Computed properties of HfTi2Te6 (P-31c)

This crystal was built from HfTi2Se6 (P-31m) by rearranging the Ti and Hf atoms into a pattern of space group P-31c, then replacing Se by Te.

How was it computed?
VASP relaxed the cell in r2SCAN+D3(BJ), with PBE PAW potentials (Ti_sv, Te, Hf_pv), a 450 eV cutoff, Gaussian smearing of 0.1 eV. That geometry also served for the hybrid HSE06+D3(BJ) (VASP). A copy was also relaxed with rev-vdW-DF2 (VASP).

Computing times, on virtual CPUs of a shared Intel Xeon server
Method | k-points | One run
r2SCAN+D3(BJ) (VASP) | 6×6×3 | not given
r2SCAN+D3(BJ) (GPAW) | 6×6×3 | 31 min on 8 CPUs
rev-vdW-DF2 (VASP) | 6×6×3 | not given
MS-B86bl (VASP) | 6×6×3 | not given
HSE06+D3(BJ) (VASP) | 6×6×4 | not given
One run is the wall time to compute the 18-atom cell from scratch, at fixed geometry with those k-points, plus any analysis of its bands, orbitals and charges, which differs between methods. HSE06+D3(BJ) (VASP) takes its exact exchange from every second k-point along each axis.

HSE06+D3(BJ) tends to make a metal's bands too wide and its moments too large, so a GGA is often nearer to measurement. The density of states is a broadened average over interpolated bands, and can be 20% or more from the value at the Fermi level itself.

What does the calculation predict?
Method | Formation energy (eV/atom) | Volume per atom (Å³) | Density of states within 0.4 eV of E_F (states/eV per atom)
r2SCAN+D3(BJ) | −0.873 | 28.23 | 0.44
HSE06+D3(BJ) | n/a | n/a | 0.29
rev-vdW-DF2 | −0.743 | 27.62 | 0.51

It has no band gap in r2SCAN+D3(BJ), and the states at the Fermi level are mainly Ti d. It has none in HSE06+D3(BJ) either.

Where are the atoms?
Trigonal, P-31c (No. 163), with a = 6.667 Å, c = 13.202 Å
Ti 2a (0, 0, 1/4), 2d (2/3, 1/3, 1/4)
Hf 2c (1/3, 2/3, 1/4)
Te 12i (0.3335, 0.0084, 0.3794)